Relaxed structures: Ni3Ge

The amount of As in Ni3Ge was varied, by putting it in place of one Ge atom in cells of 32 and 16 atoms. In each cell the atoms and the lattice relaxed.

Ni3Ge (Pm-3m), relaxed in BEEF-vdW (VASP):
{"group": "Pm-3m", "cell": {"a": 3.591}, "sites": [["Ge", "1a", 0, 0, 0], ["Ni", "3c", 0, 0.5, 0.5]]}

Ni3Ge (Pm-3m), relaxed in LDA (VASP):
{"group": "Pm-3m", "cell": {"a": 3.493}, "sites": [["Ge", "1a", 0, 0, 0], ["Ni", "3c", 0, 0.5, 0.5]]}

Ni3Ge (Pm-3m), relaxed in HSE03 (our DFT code):
{"group": "Pm-3m", "cell": {"a": 3.533}, "sites": [["Ge", "1a", 0, 0, 0], ["Ni", "3c", 0, 0.5, 0.5]]}

As substituting for Ge in Ni3Ge (Pm-3m), 12.5% As, relaxed in r2SCAN (our DFT code):
{"group": "Pm-3m", "cell": {"a": 7.068}, "sites": [["As", "1a", 0, 0, 0], ["Ge", "1b", 0.5, 0.5, 0.5], ["Ge", "3c", 0, 0.5, 0.5], ["Ge", "3d", 0, 0, 0.5], ["Ni", "12i", 0, 0.2502, 0.2502], ["Ni", "12j", 0.2498, 0.2498, 0.5]]}

As substituting for Ge in Ni3Ge (Pm-3m), 12.5% As, relaxed in PBEsol (our DFT code):
{"group": "Pm-3m", "cell": {"a": 7.052}, "sites": [["As", "1a", 0, 0, 0], ["Ge", "1b", 0.5, 0.5, 0.5], ["Ge", "3c", 0, 0.5, 0.5], ["Ge", "3d", 0, 0, 0.5], ["Ni", "12i", 0, 0.25, 0.25], ["Ni", "12j", 0.2498, 0.2498, 0.5]]}

As substituting for Ge in Ni3Ge (Pm-3m), 12.5% As, relaxed in BEEF-vdW (VASP):
{"group": "Pm-3m", "cell": {"a": 7.185}, "sites": [["As", "1a", 0, 0, 0], ["Ge", "1b", 0.5, 0.5, 0.5], ["Ge", "3c", 0, 0.5, 0.5], ["Ge", "3d", 0, 0, 0.5], ["Ni", "12i", 0, 0.2502, 0.2502], ["Ni", "12j", 0.2498, 0.2498, 0.5]]}

As substituting for Ge in Ni3Ge (Pm-3m), 12.5% As, relaxed in HSE06 (our DFT code):
{"group": "Pm-3m", "cell": {"a": 7.058}, "sites": [["As", "1a", 0, 0, 0], ["Ge", "1b", 0.5, 0.5, 0.5], ["Ge", "3c", 0, 0.5, 0.5], ["Ge", "3d", 0, 0, 0.5], ["Ni", "12i", 0, 0.2498, 0.2498], ["Ni", "12j", 0.2497, 0.2497, 0.5]]}

As substituting for Ge in Ni3Ge (Pm-3m), 12.5% As, relaxed in HSE03 (our DFT code):
{"group": "Pm-3m", "cell": {"a": 7.066}, "sites": [["As", "1a", 0, 0, 0], ["Ge", "1b", 0.5, 0.5, 0.5], ["Ge", "3c", 0, 0.5, 0.5], ["Ge", "3d", 0, 0, 0.5], ["Ni", "12i", 0, 0.2498, 0.2498], ["Ni", "12j", 0.2497, 0.2497, 0.5]]}

As substituting for Ge in Ni3Ge (Pm-3m), 25% As, relaxed in r2SCAN (our DFT code):
{"group": "Im-3m", "cell": {"a": 7.072}, "sites": [["As", "2a", 0, 0, 0], ["Ge", "6b", 0, 0, 0.5], ["Ni", "24h", 0, 0.2504, 0.2504]]}

As substituting for Ge in Ni3Ge (Pm-3m), 25% As, relaxed in PBEsol (our DFT code):
{"group": "Im-3m", "cell": {"a": 7.054}, "sites": [["As", "2a", 0, 0, 0], ["Ge", "6b", 0, 0, 0.5], ["Ni", "24h", 0, 0.2503, 0.2503]]}

As substituting for Ge in Ni3Ge (Pm-3m), 25% As, relaxed in BEEF-vdW (VASP):
{"group": "Im-3m", "cell": {"a": 7.188}, "sites": [["As", "2a", 0, 0, 0], ["Ge", "6b", 0, 0, 0.5], ["Ni", "24h", 0, 0.2504, 0.2504]]}

As substituting for Ge in Ni3Ge (Pm-3m), 25% As, relaxed in LDA (VASP):
{"group": "Im-3m", "cell": {"a": 6.992}, "sites": [["As", "2a", 0, 0, 0], ["Ge", "6b", 0, 0, 0.5], ["Ni", "24h", 0, 0.2503, 0.2503]]}

As substituting for Ge in Ni3Ge (Pm-3m), 25% As, relaxed in HSE06 (our DFT code):
{"group": "Im-3m", "cell": {"a": 7.059}, "sites": [["As", "2a", 0, 0, 0], ["Ge", "6b", 0, 0, 0.5], ["Ni", "24h", 0, 0.2501, 0.2501]]}

As substituting for Ge in Ni3Ge (Pm-3m), 25% As, relaxed in HSE03 (our DFT code):
{"group": "Im-3m", "cell": {"a": 7.067}, "sites": [["As", "2a", 0, 0, 0], ["Ge", "6b", 0, 0, 0.5], ["Ni", "24h", 0, 0.2501, 0.2501]]}
